Computed properties of Y2GeSnO7 (Cm)

Y2GeSnO7 was modelled from In2GeSiO7 (Cm; itself made from In2Ge2O7 by substitution) by replacing In by Y, then replacing Si by Sn.

PBE: plane-wave DFT (our DFT code), gave the structure
HSE03: hybrid DFT (VASP), at the PBE geometry
MACE-MPA-0: machine-learned potential, relaxed for itself

Computing times, on virtual CPUs of a shared Intel Xeon (Granite Rapids) server
Method | k-points | One run
PBE (our DFT code) | 5×5×6 | 2.3 min on 1 CPU
HSE03 (VASP) | 3×3×3 | not given
MACE-MPA-0 | n/a | under 1 s on 1 CPU
One run is the wall time to compute the 11-atom cell from scratch, at fixed geometry with those k-points, plus any analysis of its bands, orbitals and charges, which differs between methods.

The HSE03 k-mesh misses a band edge, which was reached by a step of 0.09 eV along the PBE bands.

data_Y2GeSnO7
_symmetry_space_group_name_H-M 'Cm'
_symmetry_Int_Tables_number 8
_cell_length_a 6.916
_cell_length_b 9.435
_cell_length_c 5.277
_cell_angle_alpha 90
_cell_angle_beta 101.45
_cell_angle_gamma 90
loop_
_atom_site_label
_atom_site_fract_x
_atom_site_fract_y
_atom_site_fract_z
O1 0.2456 0.1774 0.205
O2 0.27 0.3456 0.7862
O3 0.9736 0 0.4326
O4 0.3935 0 0.7721
O5 0.5686 0 0.3149
Sn1 0.2583 0 0.4067
Ge1 0.7737 0 0.5912
Y1 0.0005 0.305 0

Y has 6 O at 2.18 to 2.46 Å; Sn has 5 O at 1.97 to 2.29 Å; Ge has 4 O at 1.75 to 1.82 Å.

At 0 K, PBE finds no imaginary vibration at the zone centre.

Property | Method and value
Band gap (eV) | PBE gives 3.30, HSE03 gives 4.72
Formation energy (eV/atom) | PBE gives −2.512, MACE-MPA-0 gives −2.674
Volume per atom (Å³) | PBE gives 15.34, MACE-MPA-0 gives 15.36
Bulk modulus (GPa) | PBE gives 101, MACE-MPA-0 gives 96
Harmonic-mean electron mass (m_e) | PBE gives 0.459
Shear modulus (GPa) | PBE gives 38, MACE-MPA-0 gives 35
Debye temperature from elasticity (K) | PBE gives 383, MACE-MPA-0 gives 364

In PBE the gap is indirect; the valence edge is mainly O p.